RhCo3Ag3Cu (P-4m2)

This crystal was derived from IrCo3Ag3Cu (P-4m2; itself made from PtNi3 by substitution) by replacing Ir by Rh.

How was it computed?
The geometry is from PBEsol (VASP, 500 eV cutoff) under symmetry constraints. Single-point runs followed with LAK (VASP). Values from the machine-learned potential PET-OMat-S follow a separate relaxation.

Computing times, on virtual CPUs of a shared Intel Xeon server
Method | k-points | One run
PBEsol (VASP) | 10×10×5 | not given
LAK (VASP) | 10×10×5 | not given
PET-OMat-S | n/a | under 1 s on 1 CPU
PBEsol+DMFT (w2dynamics) | 12×12×6 | 11 min on 16 CPUs
One run is the wall time to compute the 8-atom cell from scratch, at fixed geometry with those k-points, plus any analysis of its bands, orbitals and charges, which differs between methods. DMFT's k-points and times are for primitive cells, which can have fewer atoms, and one run covers its bands and all the iterations of its loop.

The anisotropy is the energy with the spins across an axis, as a mean over such directions, less that with them along it. Here that axis is the crystal's main axis of symmetry. It is the spin-orbit part alone, with no dipolar or shape energy, for a perfectly ordered crystal at 0 K, from the magnetic force theorem on a finer k-mesh than the one listed (in the first method, 17×17×9). In tests on 17 metals, PBEsol gave the measured sign for 16, but came within a factor of two for only 10. The spins were started parallel, and another order may lie lower.

Where are the atoms?
The crystal is tetragonal (P-4m2). Its primitive cell in POSCAR format:
RhCo3Ag3Cu
1.0
3.8299 0 0
0 3.8299 0
0 0 7.2654
Co Cu Ag Rh
3 1 3 1
Direct
0.5 0 0.2309
0.5 0.5 0
0 0.5 0.7691
0 0 0
0 0.5 0.2341
0.5 0 0.7659
0.5 0.5 0.5
0 0 0.5

What does the calculation predict?
Formation energy (eV/atom): PBEsol gives 0.355, PET-OMat-S gives 0.332
Spin moment per atom (μB): PBEsol gives 0.74, LAK gives 0.83
Volume per atom (Å³): PBEsol gives 13.32, PET-OMat-S gives 14.02
Magnetocrystalline anisotropy (positive for an easy axis), in meV/atom: PBEsol gives −0.109

It has no band gap in PBEsol, and the states at the Fermi level are mainly Co d. Dynamical mean-field theory (PBEsol+DMFT in w2dynamics; U = 7.3 eV and J = 0.88 eV on Co d; U = 4.5 eV and J = 0.67 eV on Rh d) describes the paramagnet at 600 K. Such results depend on U and J. The paramagnet is a bad metal, in which d electrons of Co scatter too strongly to form quasiparticles, so it has no mass enhancement. It has unscreened d moments of up to 1.7 μB.

What is known of its stability?
At 0 K, PET-OMat-S finds no imaginary vibration in a supercell of 32 atoms. In PBEsol it is unstable against its elements.